Crystal record: BaSrNiAsO6 (P4/nmm)

BaSrNiAsO6 was built from BaSrNiBiO6 (F-43m) by replacing Bi by As, then rearranging the Sr and Ba atoms into a pattern of space group P4/nmm.

Structure relaxed by PBEsol in the program VASP. Also run on that structure: PBE+U (GPAW; U = 6.2 eV on Ni 3d) and rSCAN (VASP). Relaxed separately: the machine-learned potential PET-OMat-S.

Computing times, on virtual CPUs of a shared server
Method | k-points | One run
PBEsol (VASP) | 6×6×4 | 94 s on 12 CPUs
rSCAN (VASP) | 6×6×4 | 6.3 min on 12 CPUs
PET-OMat-S | n/a | under 1 s on 1 CPU
One run is the wall time to compute the 20-atom cell from scratch, at fixed geometry with those k-points, plus any analysis of its bands, orbitals and charges, which differs between methods.

The density of states is a broadened average over interpolated bands, and can be 20% or more from the value at the Fermi level itself. The orbitals' densities at the program's own Fermi level add up to more than the PBEsol density of states. Two such values in three are over 10% too low, and some by half. The properties listed below are for a state with no moment on Ni. The k-mesh alone can make changes of about 3% in the density of states, so its trend here is hardly resolved.

Property | Method and value
Formation energy (eV/atom) | PBEsol gives −1.871
Volume per atom (Å³) | PBEsol gives 11.54, PET-OMat-S gives 12.60
Bulk modulus (GPa) | PET-OMat-S gives 119
Density of states within 0.4 eV of E_F (states/eV per atom) | PBEsol gives 0.43, PBE+U gives 0.23, rSCAN gives 0.25

It has no band gap in PBEsol, and the states at the Fermi level are mainly Ni d and O p.

At 0 K, PET-OMat-S finds no imaginary vibration in a supercell of 80 atoms.

The crystal is tetragonal (P4/nmm). Its primitive cell in fractional coordinates:
a, b, c = 5.472, 5.472, 7.712 Å; α, β, γ = 90°, 90°, 90°
O 0 0 0.7525
O 0.5 0.5 0.258
O 0 0 0.242
O 0.5 0.5 0.7475
O 0.2554 0.2554 0.5122
O 0.7554 0.7554 0.9878
O 0.7446 0.7446 0.5122
O 0.2446 0.2446 0.9878
O 0.2554 0.7446 0.5122
O 0.7554 0.2446 0.9878
O 0.7446 0.2554 0.5122
O 0.2446 0.7554 0.9878
Ni 0 0 0.5018
Ni 0.5 0.5 0.9982
Sr 0.5 0 0.75
Sr 0 0.5 0.75
Ba 0 0.5 0.25
Ba 0.5 0 0.25
As 0 0 0.9941
As 0.5 0.5 0.5059